Relaxed structures: LaIr2O6

One point defect at a time was put into LaIr2O6: O vacancy; Ir vacancy. The perfect cell has 27 atoms. Its lattice was held, and the atoms relaxed.

LaIr2O6 (P-31m), spin-polarized, relaxed in r2SCAN:
{"group": "P-31m", "cell": {"a": 5.264, "c": 5.112}, "sites": [["Ir", "2d", "1/3", "2/3", 0.5], ["La", "1a", 0, 0, 0], ["O", "6k", 0, 0.3664, 0.7074]]}

A neutral O vacancy in LaIr2O6 (P-31m), 27-atom cell, spin-polarized, relaxed in r2SCAN:
26
Lattice="-2.6319 4.5586 -5.1116 5.2639 0 -5.1116 -2.6319 -4.5586 -5.1116" pbc="T T T"
O 0.894 -1.556 -11.813
O 0.894 1.556 -11.813
O -1.939 0 -11.72
La -0.014 0 -10.175
O 1.631 -2.884 -8.764
O 1.631 2.884 -8.764
O -0.959 -1.594 -8.66
O 2.004 0 -8.735
O -0.959 1.594 -8.66
Ir 2.651 -1.551 -7.704
Ir -2.65 -1.357 -7.661
Ir -2.65 1.357 -7.661
Ir 2.651 1.551 -7.704
Ir -0.017 -3.02 -7.641
Ir -0.017 3.02 -7.641
O 3.461 0 -6.687
O -1.677 -2.884 -6.592
O 0.992 -1.636 -6.594
O 0.992 1.636 -6.594
O -1.677 2.884 -6.592
O -1.948 0 -6.448
La 0.036 0 -5.066
O -0.946 -1.844 -3.653
O -0.946 1.844 -3.653
O 1.912 0 -3.565
La -0.017 0 -0.054

A neutral O vacancy in LaIr2O6 (P-31m), 27-atom cell, spin-polarized, relaxed in PBEsol (doubtful):
26
Lattice="-2.6263 4.5488 -5.0502 5.2525 0 -5.0502 -2.6263 -4.5488 -5.0502" pbc="T T T"
O 0.915 -1.534 -11.682
O 0.915 1.534 -11.682
O -2.004 0 -11.523
La -0.042 0 -10.09
O 2.036 0 -8.655
O 1.617 -2.883 -8.645
O -0.944 -1.585 -8.564
O -0.944 1.585 -8.564
O 1.617 2.883 -8.645
Ir 2.651 -1.551 -7.618
Ir -2.644 -1.296 -7.598
Ir -2.644 1.296 -7.598
Ir 2.651 1.551 -7.618
Ir -0.031 -3.012 -7.546
Ir -0.031 3.012 -7.546
O 3.435 0 -6.599
O -1.676 -2.846 -6.496
O 1.003 -1.649 -6.513
O 1.003 1.649 -6.513
O -1.676 2.846 -6.496
O -1.943 0 -6.323
La 0.045 0 -5.019
O -0.938 -1.874 -3.594
O -0.938 1.874 -3.594
O 1.88 0 -3.517
La 0.012 0 -0.084

A neutral Ir vacancy in LaIr2O6 (P-31m), 27-atom cell, spin-polarized, relaxed in r2SCAN:
{"group": "R32", "cell": {"a": 9.117, "c": 15.335}, "sites": [["Ir", "6c", 0, 0, 0.1663], ["Ir", "9e", 0, 0.6776, 0.5], ["La", "9d", 0, 0.3416, 0], ["O", "18f", 0.0833, 0.8532, 0.4223], ["O", "18f", 0.084, 0.8725, 0.0983], ["O", "18f", 0.0895, 0.8773, 0.7669]]}

A neutral Ir vacancy in LaIr2O6 (P-31m), 27-atom cell, spin-polarized, relaxed in PBEsol (doubtful):
{"group": "R32", "cell": {"a": 9.098, "c": 15.15}, "sites": [["Ir", "6c", 0, 0, 0.1651], ["Ir", "9e", 0, 0.6786, 0.5], ["La", "9d", 0, 0.3449, 0], ["O", "18f", 0.081, 0.8514, 0.4189], ["O", "18f", 0.0882, 0.8757, 0.0985], ["O", "18f", 0.0889, 0.8757, 0.7694]]}
